Relaxed structures: ZrTi2TaGe2

One point defect at a time was put into ZrTi2TaGe2: Ti vacancy; Ta vacancy. The perfect cell has 24 atoms. Its lattice was held, and the atoms relaxed.

ZrTi2TaGe2 (P4mm), relaxed in r2SCAN+SOC:
{"group": "P4mm", "cell": {"a": 3.723, "c": 7.387}, "sites": [["Ge", "1a", 0, 0, 0.3695], ["Ge", "1b", 0.5, 0.5, 0.8898], ["Ta", "1b", 0.5, 0.5, 0.2694], ["Ti", "2c", 0, 0.5, 0.6269], ["Zr", "1a", 0, 0, 0.9989]]}

A neutral Ti vacancy in ZrTi2TaGe2 (P4mm), 24-atom cell, relaxed in r2SCAN:
{"group": "Imm2", "cell": {"a": 7.444, "b": 7.444, "c": 14.781}, "sites": [["Ge", "4c", 0.2485, 0, 0.061], ["Ge", "4c", 0.2487, 0, 0.5495], ["Ge", "4d", 0, 0.2486, 0.8122], ["Ge", "4d", 0, 0.2556, 0.3172], ["Ta", "4c", 0.2452, 0, 0.8677], ["Ta", "4c", 0.2497, 0.5, 0.8618], ["Ti", "2a", 0, 0, 0.1915], ["Ti", "2a", 0, 0, 0.6841], ["Ti", "2b", 0, 0.5, 0.6884], ["Ti", "8e", 0.2331, 0.2734, 0.1862], ["Zr", "4d", 0, 0.2483, 0.9994], ["Zr", "4d", 0, 0.253, 0.5022]]}

A neutral Ti vacancy in ZrTi2TaGe2 (P4mm), 24-atom cell, relaxed in PBEsol:
{"group": "Imm2", "cell": {"a": 7.375, "b": 7.375, "c": 14.709}, "sites": [["Ge", "4c", 0.2485, 0, 0.061], ["Ge", "4c", 0.2488, 0, 0.5493], ["Ge", "4d", 0, 0.249, 0.8118], ["Ge", "4d", 0, 0.2559, 0.3174], ["Ta", "4c", 0.2447, 0, 0.8686], ["Ta", "4c", 0.2498, 0.5, 0.8629], ["Ti", "2a", 0, 0, 0.1915], ["Ti", "2a", 0, 0, 0.6835], ["Ti", "2b", 0, 0.5, 0.6877], ["Ti", "8e", 0.2324, 0.2735, 0.1859], ["Zr", "4d", 0, 0.2479, 0.999], ["Zr", "4d", 0, 0.2533, 0.502]]}

A neutral Ti vacancy in ZrTi2TaGe2 (P4mm), 24-atom cell, relaxed in r2SCAN+SOC:
{"group": "Imm2", "cell": {"a": 7.445, "b": 7.445, "c": 14.774}, "sites": [["Ge", "4c", 0.2485, 0, 0.0609], ["Ge", "4c", 0.2487, 0, 0.5494], ["Ge", "4d", 0, 0.2486, 0.8122], ["Ge", "4d", 0, 0.2556, 0.3173], ["Ta", "4c", 0.2453, 0, 0.8677], ["Ta", "4c", 0.2496, 0.5, 0.8618], ["Ti", "2a", 0, 0, 0.1914], ["Ti", "2a", 0, 0, 0.684], ["Ti", "2b", 0, 0.5, 0.6883], ["Ti", "8e", 0.233, 0.2734, 0.1862], ["Zr", "4d", 0, 0.2484, 0.9994], ["Zr", "4d", 0, 0.2531, 0.5023]]}

A neutral Ta vacancy in ZrTi2TaGe2 (P4mm), 24-atom cell, relaxed in r2SCAN:
{"group": "I4mm", "cell": {"a": 7.444, "c": 14.781}, "sites": [["Ge", "2a", 0, 0, 0.3046], ["Ge", "2a", 0, 0, 0.8059], ["Ge", "4b", 0, 0.5, 0.3012], ["Ge", "8c", 0.2488, 0.2488, 0.5678], ["Ta", "2a", 0, 0, 0.1105], ["Ta", "4b", 0, 0.5, 0.1119], ["Ti", "8d", 0, 0.2505, 0.9382], ["Ti", "8d", 0, 0.252, 0.4353], ["Zr", "8c", 0.2496, 0.2496, 0.2521]]}

A neutral Ta vacancy in ZrTi2TaGe2 (P4mm), 24-atom cell, relaxed in PBEsol:
{"group": "I4mm", "cell": {"a": 7.375, "c": 14.709}, "sites": [["Ge", "2a", 0, 0, 0.3038], ["Ge", "2a", 0, 0, 0.8064], ["Ge", "4b", 0, 0.5, 0.3013], ["Ge", "8c", 0.2462, 0.2462, 0.568], ["Ta", "2a", 0, 0, 0.111], ["Ta", "4b", 0, 0.5, 0.1133], ["Ti", "8d", 0, 0.2509, 0.9386], ["Ti", "8d", 0, 0.2516, 0.4341], ["Zr", "8c", 0.2497, 0.2497, 0.2518]]}

A neutral Ta vacancy in ZrTi2TaGe2 (P4mm), 24-atom cell, relaxed in r2SCAN+SOC:
{"group": "I4mm", "cell": {"a": 7.445, "c": 14.774}, "sites": [["Ge", "2a", 0, 0, 0.3046], ["Ge", "2a", 0, 0, 0.8059], ["Ge", "4b", 0, 0.5, 0.3012], ["Ge", "8c", 0.2487, 0.2487, 0.5678], ["Ta", "2a", 0, 0, 0.1105], ["Ta", "4b", 0, 0.5, 0.1119], ["Ti", "8d", 0, 0.2506, 0.9382], ["Ti", "8d", 0, 0.2519, 0.4353], ["Zr", "8c", 0.2496, 0.2496, 0.2521]]}
